Relaxed structures: K2SnSe3

One point defect at a time was put into K2SnSe3: Se-on-Sn antisite; Sn interstitial. The perfect cell has 36 atoms. Its lattice was held, and the atoms relaxed.

A neutral Se-on-Sn antisite in K2SnSe3 (P-1), 36-atom cell, relaxed in HSE06:
36
Lattice="0.6876 5.8471 -8.4187 1.7804 -8.4444 -8.3367 -9.9191 -7.1778 0.0241" pbc="T T T"
K -5.833 -8.233 -15.868
Se 0.811 -5.127 -14.367
Sn 0.577 -2.675 -14.095
K -2.65 -5.63 -13.934
Se -4.982 -9.911 -13.182
Se -1.694 -2.383 -12.886
Se -7.948 -8.789 -12.138
K -6.96 -5.601 -10.971
Sn -0.295 -1.261 -10.987
Se -3.412 -8.264 -10.903
K 0.114 -5.492 -10.937
Se -0.659 1.181 -10.799
Se -3.223 -5.98 -10.445
K -3.839 -2.79 -9.251
K -6.739 -10.129 -9.238
Se -7.385 -2.817 -9.135
Se -3.25 -9.622 -9.017
Se -0.448 -2.733 -9.002
Se -6.983 -7.11 -7.788
Se -4.111 0.188 -7.695
Se 0.012 -7.029 -7.641
K -0.73 0.293 -7.558
K -3.563 -6.763 -7.266
Se -3.631 -3.729 -6.047
Se -6.759 -10.956 -5.895
Sn -7.155 -8.517 -5.761
K -7.51 -4.413 -5.841
Sn -4.493 -1.415 -5.822
K -0.352 -4.217 -5.735
Se 0.479 -0.934 -4.605
Se -5.733 -7.407 -3.885
Se -3.157 -0.234 -3.75
K -4.794 -4.047 -2.821
Sn -7.981 -7.127 -2.645
Se -8.285 -4.692 -2.375
K -1.558 -1.584 -0.878

A neutral Se-on-Sn antisite in K2SnSe3 (P-1), 36-atom cell, relaxed in PBEsol:
36
Lattice="0.6669 5.6366 -8.2372 1.7703 -8.3527 -8.3013 -9.657 -6.9985 -0.0343" pbc="T T T"
K -5.648 -8.16 -15.734
Se 0.866 -5.219 -14.186
Sn 0.577 -2.767 -13.949
K -2.545 -5.67 -13.837
Se -4.787 -9.686 -12.987
Se -1.694 -2.497 -12.712
Se -7.662 -8.648 -12.079
K -6.779 -5.514 -10.865
K 0.08 -5.477 -10.858
Se -3.246 -8.258 -10.83
Sn -0.271 -1.343 -10.828
Se -0.631 1.106 -10.647
Se -3.231 -5.921 -10.448
K -6.566 -9.957 -9.175
K -3.728 -2.85 -9.126
Se -3.142 -9.597 -8.887
Se -7.186 -2.837 -8.908
Se -0.391 -2.819 -8.834
Se -6.826 -6.947 -7.773
Se -0.003 -6.913 -7.692
Se -3.97 0.148 -7.675
K -0.65 0.218 -7.446
K -3.457 -6.723 -7.304
Se -3.628 -3.791 -5.958
Se -6.577 -10.818 -5.904
Sn -6.984 -8.377 -5.752
K -7.198 -4.313 -5.759
K -0.355 -4.237 -5.682
Sn -4.28 -1.402 -5.738
Se 0.383 -1.018 -4.493
Se -5.532 -7.264 -3.884
Se -2.867 -0.272 -3.732
K -4.654 -3.995 -2.717
Sn -7.781 -6.961 -2.631
Se -8.066 -4.512 -2.414
K -1.529 -1.569 -0.868

A neutral Se-on-Sn antisite in K2SnSe3 (P-1), 36-atom cell, relaxed in r2SCAN:
36
Lattice="0.681 5.7151 -8.2924 1.8115 -8.4124 -8.318 -9.8258 -7.0621 -0.0087" pbc="T T T"
K -5.75 -8.194 -15.762
Se 0.898 -5.206 -14.257
Sn 0.613 -2.758 -13.998
K -2.569 -5.671 -13.87
Se -4.869 -9.827 -13.08
Se -1.657 -2.502 -12.755
Se -7.829 -8.688 -12.087
K -6.883 -5.562 -10.885
K 0.097 -5.509 -10.866
Sn -0.266 -1.321 -10.865
Se -3.335 -8.26 -10.813
Se -0.657 1.12 -10.687
Se -3.248 -5.944 -10.402
K -6.634 -10.048 -9.234
K -3.762 -2.83 -9.195
Se -7.292 -2.828 -8.973
Se -3.174 -9.621 -8.905
Se -0.382 -2.791 -8.871
Se -6.921 -7.034 -7.796
Se 0.013 -6.982 -7.682
Se -4.053 0.164 -7.686
K -0.691 0.246 -7.455
K -3.525 -6.749 -7.23
Se -3.627 -3.756 -5.992
Se -6.65 -10.883 -5.907
Sn -7.078 -8.448 -5.768
K -7.352 -4.374 -5.806
Sn -4.409 -1.41 -5.775
K -0.332 -4.238 -5.711
Se 0.46 -1.02 -4.543
Se -5.657 -7.303 -3.892
Se -3.055 -0.228 -3.721
K -4.754 -4.018 -2.738
Sn -7.906 -7.027 -2.632
Se -8.229 -4.589 -2.398
K -1.534 -1.579 -0.908

A neutral Sn interstitial in K2SnSe3 (P-1), 36-atom cell, relaxed in HSE06:
37
Lattice="0.6876 5.8471 -8.4187 1.7804 -8.4444 -8.3367 -9.9191 -7.1778 0.0241" pbc="T T T"
K -5.833 -8.233 -15.774
K -2.686 -5.776 -14.156
Sn 0.591 -2.673 -14.248
Se -4.792 -9.715 -13.025
Se -1.708 -2.612 -13.047
Se -8.044 -9.101 -12.062
K 0.663 -5.218 -11.578
Sn -0.452 -1.46 -11.069
K -7.303 -5.607 -10.882
Se -4.071 -6.201 -10.81
Se -0.721 0.995 -10.848
Sn -4.97 -8.694 -10.52
Sn -1.713 -7.328 -10.311
Se -2.769 -9.485 -9.159
K -4.02 -3.081 -9.246
Se -0.746 -2.904 -9.078
Se -7.369 -2.757 -9.036
K -7.454 -10.381 -8.821
Se -4.288 0.036 -7.933
Se -6.956 -7.228 -7.659
Se 0.024 -6.807 -7.596
K -0.915 0.202 -7.485
K -3.682 -6.753 -7.208
Se -0.724 3.401 -6.447
Se -3.814 -3.746 -5.981
K -7.312 -4.324 -5.826
Sn -4.294 -1.293 -5.809
Se -6.852 -11.011 -5.701
K -0.537 -4.062 -5.68
Sn -7.042 -8.545 -5.559
Se 0.64 -0.835 -4.434
Se -2.681 -0.001 -4.322
Se -5.542 -7.403 -3.759
K -4.695 -4.022 -2.682
Sn -7.774 -7.039 -2.512
Se -8.03 -4.584 -2.269
K -1.313 -1.67 -1.252

A neutral Sn interstitial in K2SnSe3 (P-1), 36-atom cell, relaxed in PBEsol:
37
Lattice="0.6669 5.6366 -8.2372 1.7703 -8.3527 -8.3013 -9.657 -6.9985 -0.0343" pbc="T T T"
K -5.647 -8.207 -15.635
K -2.526 -5.768 -14.09
Sn 0.618 -2.733 -14.12
Se -4.68 -9.648 -12.901
Se -1.686 -2.72 -12.898
Se -7.732 -8.983 -11.967
K 0.663 -5.212 -11.528
Sn -0.423 -1.575 -10.903
Se -3.952 -6.05 -10.714
K -7.136 -5.545 -10.714
Se -0.728 0.879 -10.652
Sn -4.874 -8.534 -10.414
Sn -1.628 -7.215 -10.168
K -3.925 -3.095 -9.105
Se -2.701 -9.361 -8.989
Se -0.723 -3.078 -8.943
Se -7.204 -2.786 -8.84
K -7.229 -10.32 -8.741
Se -4.162 -0.001 -7.899
Se -6.759 -7.183 -7.687
Se 0.025 -6.622 -7.649
K -0.835 0.074 -7.384
K -3.572 -6.649 -7.17
Se -0.704 3.245 -6.394
Se -3.704 -3.766 -5.891
K -7.099 -4.335 -5.759
Sn -4.175 -1.306 -5.748
Se -6.621 -10.926 -5.649
K -0.48 -4.04 -5.592
Sn -6.806 -8.452 -5.538
Se 0.6 -0.883 -4.376
Se -2.581 -0.006 -4.228
Se -5.286 -7.239 -3.777
K -4.582 -3.856 -2.655
Sn -7.528 -6.879 -2.515
Se -7.806 -4.416 -2.315
K -1.305 -1.648 -1.339

A neutral Sn interstitial in K2SnSe3 (P-1), 36-atom cell, relaxed in r2SCAN:
37
Lattice="0.681 5.7151 -8.2924 1.8115 -8.4124 -8.318 -9.8258 -7.0621 -0.0087" pbc="T T T"
K -5.723 -8.223 -15.66
Sn 0.64 -2.725 -14.154
K -2.565 -5.77 -14.144
Se -4.696 -9.696 -12.943
Se -1.671 -2.703 -12.947
Se -7.926 -9.021 -11.971
K 0.662 -5.225 -11.526
Sn -0.445 -1.525 -10.949
K -7.226 -5.618 -10.773
Se -4.009 -6.163 -10.719
Se -0.727 0.929 -10.713
Sn -4.889 -8.672 -10.434
Sn -1.65 -7.287 -10.22
K -3.974 -3.113 -9.183
Se -2.686 -9.454 -9.042
Se -0.74 -2.991 -8.968
Se -7.288 -2.791 -8.888
K -7.38 -10.356 -8.795
Se -4.224 0.007 -7.919
Se -6.934 -7.173 -7.666
Se 0.08 -6.688 -7.595
K -0.852 0.137 -7.378
K -3.654 -6.71 -7.179
Se -0.698 3.32 -6.396
Se -3.762 -3.764 -5.931
K -7.223 -4.321 -5.772
Sn -4.235 -1.307 -5.778
Se -6.707 -10.955 -5.696
Sn -6.943 -8.492 -5.558
K -0.495 -4.035 -5.632
Se 0.64 -0.929 -4.381
Se -2.649 0.006 -4.269
Se -5.45 -7.281 -3.777
K -4.664 -3.951 -2.644
Sn -7.684 -6.95 -2.501
Se -7.98 -4.494 -2.292
K -1.292 -1.651 -1.335
